Relaxed structures: Zr2Si

The amount of Cr in Zr2Si was varied, by putting it in place of one Zr atom in cells of 24 and 6 atoms. In each cell the atoms and the lattice relaxed.

Zr2Si (I4/mcm), relaxed in WC (Quantum ESPRESSO):
{"group": "I4/mcm", "cell": {"a": 6.564, "c": 5.275}, "sites": [["Si", "4a", 0, 0, 0.25], ["Zr", "8h", 0.1575, 0.3425, 0.5]]}

Cr substituting for Zr in Zr2Si (I4/mcm), 6.25% Cr, spin-polarized, relaxed in r2SCAN (our DFT code):
{"group": "Imm2", "cell": {"a": 9.267, "b": 10.583, "c": 9.348}, "sites": [["Cr", "2a", 0, 0, 0.8374], ["Si", "8e", 0.2455, 0.1224, 0.7504], ["Si", "8e", 0.2491, 0.1241, 0.2503], ["Zr", "2a", 0, 0, 0.1519], ["Zr", "2b", 0, 0.5, 0.1602], ["Zr", "2b", 0, 0.5, 0.843], ["Zr", "4c", 0.1576, 0, 0.4994], ["Zr", "4c", 0.1596, 0.5, 0.5002], ["Zr", "4d", 0, 0.2505, 0.6583], ["Zr", "4d", 0, 0.2517, 0.3439], ["Zr", "8e", 0.1583, 0.2506, 0.0002]]}

Cr substituting for Zr in Zr2Si (I4/mcm), 6.25% Cr, spin-polarized, relaxed in PBEsol (our DFT code):
{"group": "Imm2", "cell": {"a": 9.1, "b": 10.509, "c": 9.233}, "sites": [["Cr", "2a", 0, 0, 0.8337], ["Si", "8e", 0.2412, 0.1202, 0.7528], ["Si", "8e", 0.249, 0.1242, 0.2504], ["Zr", "2a", 0, 0, 0.1428], ["Zr", "2b", 0, 0.5, 0.1615], ["Zr", "2b", 0, 0.5, 0.8434], ["Zr", "4c", 0.1566, 0, 0.4999], ["Zr", "4c", 0.16, 0.5, 0.5004], ["Zr", "4d", 0, 0.249, 0.6586], ["Zr", "4d", 0, 0.253, 0.3431], ["Zr", "8e", 0.1584, 0.2507, 0.0005]]}

Cr substituting for Zr in Zr2Si (I4/mcm), 6.25% Cr, spin-polarized, relaxed in r2SCAN+rVV10 (our DFT code):
{"group": "Imm2", "cell": {"a": 9.241, "b": 10.56, "c": 9.326}, "sites": [["Cr", "2a", 0, 0, 0.8372], ["Si", "8e", 0.2452, 0.1223, 0.7505], ["Si", "8e", 0.2491, 0.1241, 0.2504], ["Zr", "2a", 0, 0, 0.1514], ["Zr", "2b", 0, 0.5, 0.1601], ["Zr", "2b", 0, 0.5, 0.8431], ["Zr", "4c", 0.1574, 0, 0.4994], ["Zr", "4c", 0.1596, 0.5, 0.5002], ["Zr", "4d", 0, 0.2505, 0.6581], ["Zr", "4d", 0, 0.2518, 0.344], ["Zr", "8e", 0.1581, 0.2505, 0.0002]]}

Cr substituting for Zr in Zr2Si (I4/mcm), 6.25% Cr, spin-polarized, relaxed in HSE06 (our DFT code):
{"group": "Imm2", "cell": {"a": 9.282, "b": 10.551, "c": 9.335}, "sites": [["Cr", "2a", 0, 0, 0.8395], ["Si", "8e", 0.2474, 0.1236, 0.7496], ["Si", "8e", 0.2489, 0.1241, 0.25], ["Zr", "2a", 0, 0, 0.1546], ["Zr", "2b", 0, 0.5, 0.1597], ["Zr", "2b", 0, 0.5, 0.8431], ["Zr", "4c", 0.1578, 0, 0.4991], ["Zr", "4c", 0.1592, 0.5, 0.5], ["Zr", "4d", 0, 0.251, 0.6583], ["Zr", "4d", 0, 0.2512, 0.3448], ["Zr", "8e", 0.1581, 0.2511, 0]]}

Cr substituting for Zr in Zr2Si (I4/mcm), 25% Cr, spin-polarized, relaxed in r2SCAN (our DFT code):
6
Lattice="0 0 -5.214 3.2272 -3.2272 -2.607 -3.2502 -3.2502 2.607" pbc="T T T"
Zr 1.005 -4.267 -5.214
Si -0.027 -0.027 -3.91
Zr -1.024 -4.251 -2.607
Cr 1.066 -2.161 -2.607
Si -0.027 -0.027 -1.303
Zr -1.04 -2.222 0

Cr substituting for Zr in Zr2Si (I4/mcm), 25% Cr, spin-polarized, relaxed in PBEsol (our DFT code):
6
Lattice="0 0 -5.1589 3.086 -3.086 -2.5795 -3.2199 -3.2199 2.5795" pbc="T T T"
Zr 0.893 -4.139 -5.159
Si -0.038 -0.038 -3.869
Zr -1.038 -4.124 -2.579
Cr 1.007 -2.079 -2.579
Si -0.038 -0.038 -1.29
Zr -1.053 -2.193 0

Cr substituting for Zr in Zr2Si (I4/mcm), 25% Cr, spin-polarized, relaxed in WC (Quantum ESPRESSO):
6
Lattice="0 0 -5.1701 3.1038 -3.1038 -2.585 -3.2253 -3.2253 2.585" pbc="T T T"
Zr 0.904 -4.156 -5.17
Si -0.038 -0.038 -3.878
Zr -1.033 -4.137 -2.585
Cr 1.015 -2.088 -2.585
Si -0.038 -0.038 -1.293
Zr -1.052 -2.2 0

Cr substituting for Zr in Zr2Si (I4/mcm), 25% Cr, spin-polarized, relaxed in r2SCAN+rVV10 (our DFT code):
6
Lattice="0 0 -5.201 3.2147 -3.2147 -2.6005 -3.2431 -3.2431 2.6005" pbc="T T T"
Zr 0.997 -4.252 -5.201
Si -0.028 -0.028 -3.901
Zr -1.021 -4.235 -2.6
Cr 1.061 -2.154 -2.601
Si -0.028 -0.028 -1.3
Zr -1.038 -2.218 0

Cr substituting for Zr in Zr2Si (I4/mcm), 25% Cr, spin-polarized, relaxed in HSE06 (our DFT code):
6
Lattice="0 0 -5.2316 3.2535 -3.2535 -2.6158 -3.2406 -3.2406 2.6158" pbc="T T T"
Zr 1.041 -4.279 -5.232
Si -0.014 -0.014 -3.924
Zr -1.022 -4.276 -2.616
Cr 1.061 -2.192 -2.616
Si -0.014 -0.014 -1.308
Zr -1.025 -2.213 0
